Relaxed structures: Sc2Si2O7

In Sc2Si2O7, one Sc atom in 6 was replaced by K, Ni or Ir. All runs used one cell of 33 atoms, in which the atoms and the lattice relaxed.

K substituting for Sc in Sc2Si2O7 (C2/m), 1 in 6, spin-polarized, relaxed in r2SCAN (VASP):
{"group": "C2", "cell": {"a": 12.581, "b": 8.728, "c": 7.277, "beta": 93.67}, "sites": [["K", "2b", 0, 0.3839, 0.5], ["O", "2a", 0, 0.1837, 0], ["O", "4c", 0.0081, 0.8212, 0.2794], ["O", "4c", 0.0234, 0.5235, 0.2037], ["O", "4c", 0.0617, 0.1437, 0.6819], ["O", "4c", 0.1212, 0.6871, 0.9898], ["O", "4c", 0.1449, 0.6179, 0.6455], ["O", "4c", 0.1584, 0.0166, 0.3933], ["O", "4c", 0.1752, 0.0215, 0.969], ["O", "4c", 0.1753, 0.3281, 0.9252], ["O", "4c", 0.1962, 0.3171, 0.3516], ["O", "4c", 0.2277, 0.6675, 0.3367], ["Sc", "2b", 0, 0.98, 0.5], ["Sc", "4c", 0.1691, 0.8588, 0.1803], ["Sc", "4c", 0.177, 0.4762, 0.1544], ["Si", "4c", 0.0571, 0.6676, 0.7889], ["Si", "4c", 0.1083, 0.17, 0.8921], ["Si", "4c", 0.2408, 0.1593, 0.4409]]}

K substituting for Sc in Sc2Si2O7 (C2/m), 1 in 6, spin-polarized, relaxed in PBEsol (VASP):
{"group": "C2", "cell": {"a": 12.57, "b": 8.717, "c": 7.26, "beta": 93.43}, "sites": [["K", "2b", 0, 0.3831, 0.5], ["O", "2a", 0, 0.1837, 0], ["O", "4c", 0.0096, 0.8225, 0.2793], ["O", "4c", 0.0242, 0.5222, 0.2041], ["O", "4c", 0.0632, 0.1428, 0.6781], ["O", "4c", 0.1213, 0.6876, 0.9911], ["O", "4c", 0.1444, 0.6187, 0.6441], ["O", "4c", 0.158, 0.0157, 0.3921], ["O", "4c", 0.1758, 0.3289, 0.925], ["O", "4c", 0.176, 0.0203, 0.9691], ["O", "4c", 0.1957, 0.3187, 0.3521], ["O", "4c", 0.2281, 0.6671, 0.3341], ["Sc", "2b", 0, 0.9806, 0.5], ["Sc", "4c", 0.169, 0.8589, 0.1793], ["Sc", "4c", 0.1766, 0.4757, 0.1536], ["Si", "4c", 0.0561, 0.6682, 0.7897], ["Si", "4c", 0.1086, 0.1693, 0.89], ["Si", "4c", 0.2401, 0.1596, 0.4418]]}

K substituting for Sc in Sc2Si2O7 (C2/m), 1 in 6, spin-polarized, relaxed in N12 (VASP):
{"group": "C2", "cell": {"a": 12.496, "b": 8.666, "c": 7.206, "beta": 93.45}, "sites": [["K", "2b", 0, 0.3818, 0.5], ["O", "2a", 0, 0.1799, 0], ["O", "4c", 0.0096, 0.8218, 0.2805], ["O", "4c", 0.0243, 0.5246, 0.2053], ["O", "4c", 0.0632, 0.1415, 0.6812], ["O", "4c", 0.12, 0.6889, 0.9898], ["O", "4c", 0.1448, 0.6213, 0.6464], ["O", "4c", 0.159, 0.0171, 0.391], ["O", "4c", 0.1751, 0.3265, 0.9269], ["O", "4c", 0.1765, 0.0208, 0.969], ["O", "4c", 0.1959, 0.3175, 0.3512], ["O", "4c", 0.2278, 0.6677, 0.3369], ["Sc", "2b", 0, 0.9809, 0.5], ["Sc", "4c", 0.1695, 0.8583, 0.1796], ["Sc", "4c", 0.1765, 0.4755, 0.1546], ["Si", "4c", 0.0558, 0.6691, 0.7891], ["Si", "4c", 0.1085, 0.1682, 0.892], ["Si", "4c", 0.2407, 0.1598, 0.4403]]}

Ni substituting for Sc in Sc2Si2O7 (C2/m), 1 in 6, spin-polarized, relaxed in r2SCAN (VASP):
{"group": "C2", "cell": {"a": 12.473, "b": 8.46, "c": 7.117, "beta": 93.02}, "sites": [["Ni", "2b", 0, 0.3458, 0.5], ["O", "2a", 0, 0.1671, 0], ["O", "4c", 0.0008, 0.5035, 0.281], ["O", "4c", 0.0078, 0.8211, 0.2715], ["O", "4c", 0.0562, 0.1686, 0.6627], ["O", "4c", 0.1076, 0.6613, 0.0027], ["O", "4c", 0.1514, 0.3274, 0.4063], ["O", "4c", 0.1587, 0.0092, 0.3939], ["O", "4c", 0.1736, 0.0079, 0.9332], ["O", "4c", 0.1741, 0.6848, 0.6738], ["O", "4c", 0.1751, 0.3243, 0.9408], ["O", "4c", 0.2246, 0.6663, 0.3305], ["Sc", "2b", 0, 0.9738, 0.5], ["Sc", "4c", 0.163, 0.4745, 0.1717], ["Sc", "4c", 0.1655, 0.8565, 0.1625], ["Si", "4c", 0.0643, 0.6638, 0.7814], ["Si", "4c", 0.1056, 0.1679, 0.8798], ["Si", "4c", 0.2242, 0.1695, 0.4548]]}

Ni substituting for Sc in Sc2Si2O7 (C2/m), 1 in 6, spin-polarized, relaxed in PBEsol (VASP) (doubtful):
{"group": "C2", "cell": {"a": 12.314, "b": 8.459, "c": 7.106, "beta": 91.74}, "sites": [["Ni", "2b", 0, 0.3428, 0.5], ["O", "2a", 0, 0.1647, 0], ["O", "4c", 0.0043, 0.503, 0.7188], ["O", "4c", 0.0065, 0.8212, 0.2704], ["O", "4c", 0.0603, 0.1636, 0.6575], ["O", "4c", 0.1087, 0.6603, 0.0043], ["O", "4c", 0.1427, 0.3315, 0.4127], ["O", "4c", 0.1584, 0.0056, 0.3935], ["O", "4c", 0.175, 0.3253, 0.9411], ["O", "4c", 0.1755, 0.0053, 0.9326], ["O", "4c", 0.1824, 0.6985, 0.6763], ["O", "4c", 0.2236, 0.6653, 0.3276], ["Sc", "2b", 0, 0.9687, 0.5], ["Sc", "4c", 0.16, 0.4745, 0.1717], ["Sc", "4c", 0.165, 0.8562, 0.1611], ["Si", "4c", 0.0688, 0.6649, 0.7809], ["Si", "4c", 0.1078, 0.1664, 0.8769], ["Si", "4c", 0.2167, 0.1703, 0.4634]]}

Ni substituting for Sc in Sc2Si2O7 (C2/m), 1 in 6, spin-polarized, relaxed in N12 (VASP) (doubtful):
{"group": "C2", "cell": {"a": 12.247, "b": 8.411, "c": 7.049, "beta": 91.95}, "sites": [["Ni", "2b", 0, 0.3413, 0.5], ["O", "2a", 0, 0.1664, 0], ["O", "4c", 0.0031, 0.505, 0.7205], ["O", "4c", 0.0068, 0.8203, 0.2715], ["O", "4c", 0.0598, 0.1627, 0.6606], ["O", "4c", 0.1088, 0.6615, 0.0024], ["O", "4c", 0.144, 0.3286, 0.4107], ["O", "4c", 0.1587, 0.0075, 0.393], ["O", "4c", 0.1749, 0.324, 0.9421], ["O", "4c", 0.175, 0.0075, 0.935], ["O", "4c", 0.1801, 0.6949, 0.6744], ["O", "4c", 0.2242, 0.6652, 0.3293], ["Sc", "2b", 0, 0.9702, 0.5], ["Sc", "4c", 0.1599, 0.4757, 0.1712], ["Sc", "4c", 0.1655, 0.8561, 0.1618], ["Si", "4c", 0.068, 0.6654, 0.7806], ["Si", "4c", 0.1071, 0.1667, 0.8789], ["Si", "4c", 0.2186, 0.1698, 0.461]]}

Ir substituting for Sc in Sc2Si2O7 (C2/m), 1 in 6, relaxed in r2SCAN (VASP):
{"group": "C2", "cell": {"a": 12.482, "b": 8.492, "c": 7.169, "beta": 93.24}, "sites": [["Ir", "2b", 0, 0.343, 0.5], ["O", "2a", 0, 0.1831, 0], ["O", "4c", 0.0002, 0.5047, 0.7264], ["O", "4c", 0.0077, 0.8203, 0.271], ["O", "4c", 0.0531, 0.1596, 0.6693], ["O", "4c", 0.1085, 0.6634, 0.0037], ["O", "4c", 0.1541, 0.3261, 0.4017], ["O", "4c", 0.1592, 0.008, 0.3966], ["O", "4c", 0.1721, 0.0104, 0.9389], ["O", "4c", 0.1736, 0.6833, 0.6742], ["O", "4c", 0.1767, 0.3259, 0.9369], ["O", "4c", 0.2243, 0.6648, 0.3313], ["Sc", "2b", 0, 0.9711, 0.5], ["Sc", "4c", 0.1639, 0.4752, 0.1685], ["Sc", "4c", 0.1656, 0.8568, 0.1659], ["Si", "4c", 0.0652, 0.6653, 0.784], ["Si", "4c", 0.1053, 0.1701, 0.8829], ["Si", "4c", 0.2256, 0.1675, 0.4544]]}

Ir substituting for Sc in Sc2Si2O7 (C2/m), 1 in 6, relaxed in PBEsol (VASP):
{"group": "C2", "cell": {"a": 12.471, "b": 8.467, "c": 7.151, "beta": 92.69}, "sites": [["Ir", "2b", 0, 0.3422, 0.5], ["O", "2a", 0, 0.185, 0], ["O", "4c", 0.0004, 0.5027, 0.7246], ["O", "4c", 0.0082, 0.8215, 0.2712], ["O", "4c", 0.0541, 0.1596, 0.6674], ["O", "4c", 0.1074, 0.6624, 0.0065], ["O", "4c", 0.1531, 0.3279, 0.4027], ["O", "4c", 0.1585, 0.0064, 0.3963], ["O", "4c", 0.1726, 0.0089, 0.9391], ["O", "4c", 0.1746, 0.6852, 0.6756], ["O", "4c", 0.1779, 0.3274, 0.9376], ["O", "4c", 0.2248, 0.6645, 0.3288], ["Sc", "2b", 0, 0.9714, 0.5], ["Sc", "4c", 0.164, 0.4747, 0.1689], ["Sc", "4c", 0.1652, 0.8568, 0.1657], ["Si", "4c", 0.0646, 0.6649, 0.7849], ["Si", "4c", 0.1066, 0.1704, 0.8821], ["Si", "4c", 0.2243, 0.1675, 0.456]]}

Ir substituting for Sc in Sc2Si2O7 (C2/m), 1 in 6, relaxed in N12 (VASP):
{"group": "C2", "cell": {"a": 12.391, "b": 8.425, "c": 7.089, "beta": 92.81}, "sites": [["Ir", "2b", 0, 0.3421, 0.5], ["O", "2a", 0, 0.181, 0], ["O", "4c", 0.0001, 0.5051, 0.7252], ["O", "4c", 0.008, 0.8203, 0.2723], ["O", "4c", 0.0546, 0.1595, 0.6692], ["O", "4c", 0.1079, 0.6636, 0.004], ["O", "4c", 0.154, 0.3263, 0.4008], ["O", "4c", 0.1587, 0.0086, 0.3949], ["O", "4c", 0.1728, 0.0104, 0.9405], ["O", "4c", 0.1734, 0.6827, 0.6733], ["O", "4c", 0.1769, 0.3255, 0.9393], ["O", "4c", 0.2252, 0.6649, 0.3304], ["Sc", "2b", 0, 0.9724, 0.5], ["Sc", "4c", 0.1638, 0.4762, 0.1685], ["Sc", "4c", 0.1656, 0.8565, 0.1658], ["Si", "4c", 0.0648, 0.6655, 0.7837], ["Si", "4c", 0.1061, 0.1697, 0.8836], ["Si", "4c", 0.225, 0.1675, 0.4546]]}
